Relaxed structures: Cr2InCl6

Films of Cr2InCl6 with (11-20) faces were cut to different thicknesses. Each has the bulk's composition, and bare surfaces. Indices refer to the conventional cell of the ordered crystal (P-31m). The in-plane lattice was held at the bulk's, and all atoms relaxed.

The (11-20) surface of Cr2InCl6 (P-31m), 6.2 Å film, spin-polarized, relaxed in r2SCAN:
18
Lattice="7.0185 0 0 0 10.8989 0 0 0 18.3684" pbc="T T F"
Cl 2.48 3.305 6.386
Cl 2.48 7.594 6.386
Cl 2.217 0 6.831
In 0.72 5.449 7.078
Cr 3.402 1.784 7.832
Cr 3.402 9.114 7.832
Cl 4.789 0 8.646
Cl 4.988 3.328 8.604
Cl 4.988 7.571 8.604
Cl 2.23 5.449 9.723
Cl 2.031 2.121 9.765
Cl 2.031 8.778 9.765
Cr 3.616 3.665 10.536
Cr 3.616 7.234 10.536
In 6.298 0 11.29
Cl 4.802 5.449 11.537
Cl 4.539 2.145 11.982
Cl 4.539 8.754 11.982

The (11-20) surface of Cr2InCl6 (P-31m), 6.2 Å film, spin-polarized, relaxed in PBEsol:
18
Lattice="6.8703 0 0 0 10.7406 0 0 0 18.3684" pbc="T T F"
Cl 2.267 3.235 6.463
Cl 2.267 7.505 6.463
Cl 2.017 0 6.95
In 0.588 5.37 7.285
Cr 3.253 1.757 7.859
Cr 3.253 8.983 7.859
Cl 4.854 3.29 8.525
Cl 4.854 7.45 8.525
Cl 4.672 0 8.567
Cl 2.016 2.08 9.844
Cl 2.198 5.37 9.802
Cl 2.016 8.661 9.844
Cr 3.617 3.613 10.51
Cr 3.617 7.128 10.51
In 6.283 0 11.083
Cl 4.853 5.37 11.419
Cl 4.603 2.135 11.905
Cl 4.603 8.606 11.905

The (11-20) surface of Cr2InCl6 (P-31m), 9.3 Å film, spin-polarized, relaxed in r2SCAN:
27
Lattice="7.0185 0 0 0 10.8989 0 0 0 21.4689" pbc="T T F"
Cl 2.628 3.357 6.241
Cl 2.628 7.542 6.241
Cl 2.37 0 6.656
In 0.9 5.449 6.986
Cr 3.542 1.786 7.672
Cr 3.542 9.113 7.672
Cl 5.015 0 8.353
Cl 4.838 3.484 8.785
Cl 4.838 7.415 8.785
Cl 2.101 2.056 9.712
Cl 2.101 8.843 9.712
Cl 2.183 5.449 9.894
In 0 0 10.734
Cr 3.509 3.632 10.734
Cr 3.509 7.267 10.734
Cl 4.836 5.449 11.575
Cl 4.917 2.056 11.757
Cl 4.917 8.843 11.757
Cl 2.181 3.484 12.684
Cl 2.181 7.415 12.684
Cl 2.003 0 13.116
Cr 3.477 1.786 13.796
Cr 3.477 9.113 13.796
In 6.118 5.449 14.483
Cl 4.649 0 14.813
Cl 4.391 3.357 15.228
Cl 4.391 7.542 15.228

The (11-20) surface of Cr2InCl6 (P-31m), 9.3 Å film, spin-polarized, relaxed in PBEsol:
27
Lattice="6.8703 0 0 0 10.7406 0 0 0 21.4689" pbc="T T F"
Cl 2.604 3.289 6.29
Cl 2.604 7.452 6.29
Cl 2.39 0 6.658
In 0.908 5.37 7.085
Cr 3.493 1.755 7.719
Cr 3.493 8.985 7.719
Cl 4.955 0 8.368
Cl 4.763 3.418 8.811
Cl 4.763 7.323 8.811
Cl 2.056 1.997 9.696
Cl 2.056 8.744 9.696
Cl 2.127 5.37 9.904
In 0 0 10.734
Cr 3.435 3.567 10.734
Cr 3.435 7.174 10.734
Cl 4.743 5.37 11.565
Cl 4.815 1.997 11.773
Cl 4.815 8.744 11.773
Cl 2.107 3.418 12.658
Cl 2.107 7.323 12.658
Cl 1.915 0 13.101
Cr 3.377 1.755 13.75
Cr 3.377 8.985 13.75
In 5.962 5.37 14.384
Cl 4.48 0 14.811
Cl 4.267 3.289 15.179
Cl 4.267 7.452 15.179
